SrNi2B2O6 (I4/mcm)

The starting structure is that of SrCu2B2O6 (I4cm), with Cu replaced by Ni.

VASP relaxed the atoms and the lattice in PBE+U, with PBE PAW potentials (B, O, Ni_pv, Sr_sv), a 520 eV cutoff, Gaussian smearing of 0.05 eV, U = 6.2 eV on Ni d and 4×4×4 k-points along the computed cell's own vectors. r2SCAN was run once at that geometry, with no U, from the same starting spins. The spins are collinear and spin–orbit coupling is left out, so no moment has an orbital part. An atom's moment is the part within a sphere round it, so the atoms' moments needn't add up to the cell's. In a test, such moments on V to Ni lay typically 0.2 to 0.4 μB from measured ordered moments. In a test, a search of spin orders like the one below ended with antiparallel spins for three in four known antiferromagnets, and with parallel ones for seven in eight ferromagnets.

Computing times, on virtual CPUs of a shared Intel Xeon server
Method | k-points | Work | Runs | Total CPU time
PBE+U (VASP) | 4×4×4 | 1 cell of 22 atoms, relaxed | 10 | 4.4 h
r2SCAN (VASP) | 4×4×4 | 1 cell of 22 atoms, fixed geometry | 1 | 36 min
A total includes any relaxation, mostly from another method's geometry, and further runs for band edges, spin states, other properties or references, whose cells and meshes can differ.

The PBE+U formation energy is against the pure elements, each relaxed by the same method but with no U on Ni. It includes the fitted corrections of Wang et al. (2021) that the Materials Project uses: −0.687 eV for each O and −2.541 eV for each Ni. In a test on known compounds, such values lay typically 0.05 eV per atom from measured enthalpies, and over 0.18 in one case of ten. It doesn't show whether the crystal is stable against other compounds.

Property | Method and value
Net spin moment of the 22-atom cell | PBE+U gives 0.00 μB, r2SCAN gives 0.00 μB
Formation energy | PBE+U gives −2.325 eV/atom
Volume | PBE+U gives 12.68 Å³ per atom

In PBE+U the state given has antiparallel spins that cancel, and a gap at the computed k-points. Its spins started with sizes of 3 μB on Ni. The crystal was first relaxed from a start with parallel spins, and two other patterns of signs were then tried at that geometry. The lower lay 4 meV per atom of Ni below the first state, so it was relaxed in its turn and is the one given. The first had parallel spins, with a net moment of 8.00 μB for this cell. So small a difference leaves the true order open. The relaxation kept the symmetry of the atoms and their starting spins. Any distortions of under 0.02 Å were then averaged out. The crystal started in the space group I4cm and ended in I4/mcm. That change may belong to this one state at 0 K, and need not be seen in a sample.

The crystal is tetragonal (I4/mcm). Its 22-atom cell in fractional coordinates:
a, b, c = 7.298, 7.298, 7.298 Å; α, β, γ = 101.67°, 101.67°, 126.55°
B 0.4561 0.9561 0.9088
B 0.0472 0.5472 0.0912
B 0.5472 0.4561 0.5
B 0.9561 0.0472 0.5
O 0.8501 0.1531 0.5
O 0.6531 0.3501 0.5
O 0.1531 0.6531 0.303
O 0.3501 0.8501 0.697
O 0.4226 0.1031 0.0224
O 0.0807 0.4001 0.9776
O 0.5807 0.6031 0.6806
O 0.9226 0.9001 0.3194
O 0.1031 0.0807 0.6806
O 0.4001 0.4226 0.3194
O 0.6031 0.9226 0.0224
O 0.9001 0.5807 0.9776
Ni 0.6371 0.1371 0.2709
Ni 0.8662 0.3662 0.7291
Ni 0.3662 0.6371 0.5
Ni 0.1371 0.8662 0.5
Sr 0.0016 0.0016 0
Sr 0.5016 0.5016 0

Spin moments in μB, in the same order of atoms:
PBE+U: 0.00 0.00 0.00 0.00 0.04 0.04 −0.04 −0.04 0.04 0.04 −0.04 −0.04 −0.04 −0.04 0.04 0.04 1.78 1.78 −1.78 −1.78 0.00 0.00
r2SCAN: −0.01 −0.01 0.01 0.01 0.16 0.16 −0.16 −0.16 0.08 0.08 −0.08 −0.08 −0.08 −0.08 0.08 0.08 1.60 1.60 −1.60 −1.60 0.00 0.00